CuMnO2F2 (P21/c)

The starting structure is that of LiVO2F2 (P21/c), with V replaced by Mn, and Li replaced by Cu.

VASP relaxed the atoms and the lattice in PBE+U, with PBE PAW potentials (O, F, Mn_pv, Cu), a 520 eV cutoff, Gaussian smearing of 0.05 eV, U = 3.9 eV on Mn d and 3×5×3 k-points along the computed cell's own vectors. r2SCAN was run once at that geometry, with no U, from the same starting spins. The spins are collinear and spin–orbit coupling is left out, so no moment has an orbital part. An atom's moment is the part within a sphere round it, so the atoms' moments needn't add up to the cell's. In a test, such moments on V to Ni lay typically 0.2 to 0.4 μB from measured ordered moments. In a test, a search of spin orders like the one below ended with antiparallel spins for three in four known antiferromagnets, and with parallel ones for seven in eight ferromagnets.

Computing times, on virtual CPUs of a shared server
Method | k-points | Work | Runs | Total CPU time
PBE+U (VASP) | 3×5×3 | 1 cell of 24 atoms, relaxed | 7 | 4.9 h
r2SCAN (VASP) | 3×5×3 | 1 cell of 24 atoms, fixed geometry | 1 | 72 min
A total includes any relaxation, mostly from another method's geometry, and further runs for band edges, spin states, other properties or references, whose cells and meshes can differ.

In a metal, r2SCAN tends to overstate moments. The PBE+U formation energy is against the pure elements, each relaxed by the same method but with no U on Mn. It includes the fitted corrections of Wang et al. (2021) that the Materials Project uses: −0.687 eV for each O, −0.462 eV for each F and −1.668 eV for each Mn. In a test on known compounds, such values lay typically 0.05 eV per atom from measured enthalpies, and over 0.18 in one case of ten. It doesn't show whether the crystal is stable against other compounds.

The crystal is monoclinic, P21/c (No. 14), with a = 7.276 Å, b = 5.005 Å, c = 7.189 Å, β = 102.2°. These and the sites are of the conventional cell, and the computed one has 24 atoms.

Element | Site | Position | Spin moment in PBE+U (μB) | Spin moment in r2SCAN (μB)
O | 4e | 0.0710, 0.5961, 0.1965 | −0.12 | 0.00
O | 4e | 0.1891, 0.1014, 0.0730 | 0.02 | 0.10
F | 4e | 0.6896, 0.4615, 0.0767 | 0.03 | 0.03
F | 4e | 0.4152, 0.4519, 0.3085 | 0.05 | 0.06
Mn | 4e | 0.1604, 0.2700, 0.3126 | 3.42 | 3.02
Cu | 4e | 0.3098, 0.7764, 0.1594 | 0.52 | 0.68

Net spin moment of the 24-atom cell: PBE+U gives 16.00 μB, r2SCAN gives 16.00 μB
Formation energy: PBE+U gives −1.741 eV/atom
Volume: PBE+U gives 10.66 Å³ per atom

In PBE+U the state given has parallel spins, and no gap or one of under 0.1 eV. Its spins started with sizes of 5 μB on Mn and 1 μB on Cu. The crystal was first relaxed from a start with parallel spins, and two other patterns of signs were then tried at that geometry. The first state is the one given. The nearest other had antiparallel spins that cancel, and lay 21 meV per atom of Cu or Mn above it. An order that wasn't tried may lie lower. The relaxation kept the symmetry of the atoms and their starting spins. Any distortions of under 0.02 Å were then averaged out.